Computed properties of Ta3Ru2In3 (P-62m)

This crystal was modelled from Zr3Ru2In3 (P-62m) by replacing Zr by Ta.

r2SCAN: meta-GGA DFT (our DFT code), gave the structure
HSE06: hybrid DFT (our DFT code), relaxed for itself
PBEsol: plane-wave DFT (our DFT code), relaxed for itself
PET-MAD-S 1.6: machine-learned potential, relaxed for itself

Computing times, on virtual CPUs of a shared AMD EPYC server
Method | k-points | One run
r2SCAN (our DFT code) | 6×6×12 | 76 s on 1 CPU
PBEsol (our DFT code) | 6×6×12 | 50 s on 1 CPU
SCAN+rVV10 (VASP) | 6×6×12 | not given
r2SCAN+D3(BJ)+SOC (our DFT code) | 6×6×12 | 1.7 min on 2 CPUs
HSE06 (our DFT code) | 5×5×10 | 77 s on 6 CPUs
PET-MAD-S 1.6 | n/a | under 1 s on 1 CPU
PBEsol+DMFT (w2dynamics) | 14×6×6 | not given
One run is the wall time to compute the 8-atom cell from scratch, at fixed geometry with those k-points, plus any analysis of its bands, orbitals and charges, which differs between methods. DMFT's k-points and times are for primitive cells, which can have fewer atoms, and one run covers its bands and all the iterations of its loop.

HSE06 tends to make a metal's bands too wide and its moments too large, so a GGA is often nearer to measurement. The density of states is a broadened average over interpolated bands, and can be 20% or more from the value at the Fermi level itself.

The crystal is hexagonal (P-62m). Its primitive cell in extended XYZ format, in Å:
8
Lattice="7.4148 0 0 -3.7074 6.4214 0 0 0 3.0477" pbc="T T T"
Ta 3.043 0 0
Ta 2.186 3.786 0
Ta -1.522 2.635 0
Ru 0 4.281 1.524
Ru 3.707 2.14 1.524
In 5.655 0 1.524
In 0.88 1.524 1.524
In -2.828 4.898 1.524

Formation energy (eV/atom): r2SCAN gives −0.120, HSE06 gives −0.186, PBEsol gives −0.069, PET-MAD-S 1.6 gives −0.110
Volume per atom (Å³): r2SCAN gives 18.14, HSE06 gives 18.03, PBEsol gives 17.82, PET-MAD-S 1.6 gives 18.07
Bulk modulus (GPa): PBEsol gives 179, PET-MAD-S 1.6 gives 156
Density of states at E_F (states/eV per atom): r2SCAN gives 0.40, HSE06 gives 0.30, PBEsol gives 0.44
Shear modulus (GPa): PBEsol gives 80, PET-MAD-S 1.6 gives 61
Debye temperature from elasticity (K): PBEsol gives 319, PET-MAD-S 1.6 gives 281

It has no band gap in r2SCAN, and the states at the Fermi level are mainly Ta d and Ru d. It has none in HSE06 either. Dynamical mean-field theory (PBEsol+DMFT in w2dynamics; U = 4.7 eV and J = 0.62 eV on Ru d) describes the paramagnet at 600 K. Such results depend on U and J. The paramagnet is a Fermi liquid. It has a mass enhancement of 1.0 and no large unscreened d moment.

At 0 K, r2SCAN finds no imaginary vibration in a supercell of 128 atoms.